Relaxed structures: InSe

In InSe, a fraction x of the Se atoms was replaced by Te. Every composition used one cell of 8 atoms with 4 of these sites, and the atoms and the lattice relaxed.

InSe (P-1), relaxed in rVV10 (our DFT code):
{"group": "P-1", "cell": {"a": 4.213, "b": 4.716, "c": 6.352, "alpha": 70.76, "beta": 70.67, "gamma": 89.9}, "sites": [["In", "2i", 0.1143, 0.4687, 0.7719], ["Se", "2i", 0.3439, 0.8578, 0.3108]]}

InSe (P-1), relaxed in LDA (VASP):
{"group": "P-1", "cell": {"a": 4.092, "b": 4.409, "c": 6.197, "alpha": 70.42, "beta": 70.78, "gamma": 89.9}, "sites": [["In", "2i", 0.1156, 0.4824, 0.7695], ["Se", "2i", 0.347, 0.8688, 0.3044]]}

InSe (P-1), relaxed in HSE06+D3(BJ) (our DFT code):
{"group": "P-1", "cell": {"a": 4.073, "b": 4.479, "c": 6.199, "alpha": 70.29, "beta": 70.83, "gamma": 89.9}, "sites": [["In", "2i", 0.1137, 0.4737, 0.7722], ["Se", "2i", 0.3449, 0.8636, 0.3094]]}

InSe (P-1), relaxed in PBEsol+D3(BJ) (SIESTA) (doubtful: it relaxed to a cell whose proportions differ from the given one's by over 8%):
{"group": "P-1", "cell": {"a": 4.122, "b": 4.193, "c": 6.329, "alpha": 108.94, "beta": 108.93, "gamma": 90.09}, "sites": [["In", "2i", 0.1188, 0.7036, 0.2388], ["Se", "2i", 0.3537, 0.8327, 0.7079]]}

In2TeSe (P1), relaxed in rVV10 (our DFT code):
8
Lattice="1.7198 4.3756 -4.6561 1.7252 -4.3642 -4.6431 -6.0655 2.1888 -0.0936" pbc="T T T"
In -2.048 2.195 -7.289
In 1.16 0.012 -6.887
Te 0.072 -2.173 -5.269
Te 0.069 2.197 -5.275
Se -2.7 0.003 -3.983
Se -2.702 4.373 -3.99
In -3.771 2.189 -2.64
In -0.562 0.006 -2.237

In2TeSe (P1), relaxed in LDA (VASP):
8
Lattice="1.6602 4.2491 -4.3481 1.6654 -4.2365 -4.3345 -5.9149 2.1251 -0.1098" pbc="T T T"
In -2.028 2.133 -6.795
In 1.116 0.011 -6.475
Te 0.062 -2.109 -4.87
Te 0.059 2.133 -4.877
Se -2.663 0.004 -3.779
Se -2.665 4.247 -3.786
In -3.691 2.127 -2.454
In -0.547 0.005 -2.134

In2TeSe (P1), relaxed in HSE06+D3(BJ) (our DFT code):
8
Lattice="1.6804 4.2235 -4.3657 1.6815 -4.2149 -4.3572 -5.933 2.1104 -0.0923" pbc="T T T"
In -2.02 2.117 -6.821
In 1.145 0.006 -6.488
Te 0.064 -2.103 -4.907
Te 0.064 2.117 -4.911
Se -2.651 0.002 -3.772
Se -2.651 4.221 -3.776
In -3.701 2.113 -2.459
In -0.536 0.002 -2.126

In2TeSe (P1), relaxed in PBEsol+D3(BJ) (SIESTA) (doubtful: it relaxed to a cell whose proportions differ from the given one's by over 8%):
8
Lattice="1.6599 4.275 -4.1065 1.6603 -4.269 -4.1016 -6.0668 2.1361 -0.1632" pbc="T T T"
In 1.094 0.005 -6.264
In -2.169 2.141 -6.335
Te 0.067 -2.132 -4.574
Te 0.067 2.14 -4.577
Se -2.825 0.001 -3.671
Se -2.825 4.273 -3.673
In -0.566 0.002 -2.16
In -3.83 2.138 -2.231

InTe (P-1), relaxed in rVV10 (our DFT code):
{"group": "P-1", "cell": {"a": 4.536, "b": 5.017, "c": 6.622, "alpha": 71.72, "beta": 70.12, "gamma": 89.75}, "sites": [["In", "2i", 0.1119, 0.4649, 0.7779], ["Te", "2i", 0.3442, 0.866, 0.3079]]}

InTe (P-1), relaxed in r2SCAN+D3(BJ) (VASP):
{"group": "P-1", "cell": {"a": 4.416, "b": 5.12, "c": 6.46, "alpha": 72.0, "beta": 70.14, "gamma": 89.83}, "sites": [["In", "2i", 0.1102, 0.4591, 0.7809], ["Te", "2i", 0.3413, 0.8518, 0.3147]]}

InTe (P-1), relaxed in HSE06+D3(BJ) (our DFT code):
{"group": "P-1", "cell": {"a": 4.382, "b": 4.686, "c": 6.475, "alpha": 71.0, "beta": 70.22, "gamma": 89.88}, "sites": [["In", "2i", 0.1105, 0.4717, 0.7787], ["Te", "2i", 0.3472, 0.8759, 0.3044]]}
